Relaxed structures: Mn3Fe9Co2Ni

In Mn3Fe9Co2Ni, every Co atom was replaced by Pd or Pt. Each began in the structure of Mn3Fe9Co2Ni, and the atoms and the lattice relaxed within its symmetry.

Mn3Fe9NiPt2 (Cm), spin-polarized, unstable to distortion according to a learned potential, relaxed in r2SCAN (doubtful):
{"group": "Cm", "cell": {"a": 4.721, "b": 7.862, "c": 10.741, "beta": 101.79}, "sites": [["Fe", "2a", 0.1103, 0, 0.3936], ["Fe", "2a", 0.2307, 0.5, 0.1974], ["Fe", "2a", 0.3509, 0, 0.0056], ["Fe", "4b", 0.1112, 0.3337, 0.3942], ["Fe", "4b", 0.2337, 0.1666, 0.1987], ["Fe", "4b", 0.3596, 0.3354, 0.0073], ["Mn", "2a", 0.0265, 0.5, 0.5967], ["Mn", "4b", 0.0224, 0.1654, 0.5956], ["Ni", "2a", 0.443, 0.5, 0.8057], ["Pt", "4b", 0.4423, 0.1688, 0.8048]]}

Mn3Fe9NiPd2 (Cm), held on the lattice of Mn3Fe9Co2Ni, spin-polarized, relaxed in PBEsol (doubtful):
{"group": "Cm", "cell": {"a": 4.2, "b": 7.273, "c": 10.061, "beta": 98.01}, "sites": [["Fe", "2a", 0.1355, 0, 0.3992], ["Fe", "2a", 0.2328, 0.5, 0.201], ["Fe", "2a", 0.3316, 0, 0.0134], ["Fe", "4b", 0.1335, 0.3327, 0.3989], ["Fe", "4b", 0.2332, 0.1675, 0.2002], ["Fe", "4b", 0.3396, 0.336, 0.014], ["Mn", "2a", 0.0351, 0.5, 0.5864], ["Mn", "4b", 0.0262, 0.1637, 0.5863], ["Ni", "2a", 0.4332, 0.5, 0.8002], ["Pd", "4b", 0.4334, 0.1667, 0.8004]]}

Mn3Fe9NiPd2 (Cm), held on the lattice of Mn3Fe9Co2Ni, spin-polarized, relaxed in r2SCAN (doubtful):
{"group": "Cm", "cell": {"a": 4.56, "b": 7.827, "c": 10.448, "beta": 99.17}, "sites": [["Fe", "2a", 0.0488, 0.5, 0.6053], ["Fe", "2a", 0.3214, 0, 0.995], ["Fe", "2a", 0.4386, 0.5, 0.8014], ["Fe", "4b", 0.0487, 0.1669, 0.6049], ["Fe", "4b", 0.3146, 0.3356, 0.9947], ["Fe", "4b", 0.4365, 0.1669, 0.8012], ["Mn", "2a", 0.1356, 0, 0.4037], ["Mn", "4b", 0.1412, 0.3354, 0.4034], ["Ni", "2a", 0.2236, 0.5, 0.193], ["Pd", "4b", 0.225, 0.1671, 0.1965]]}
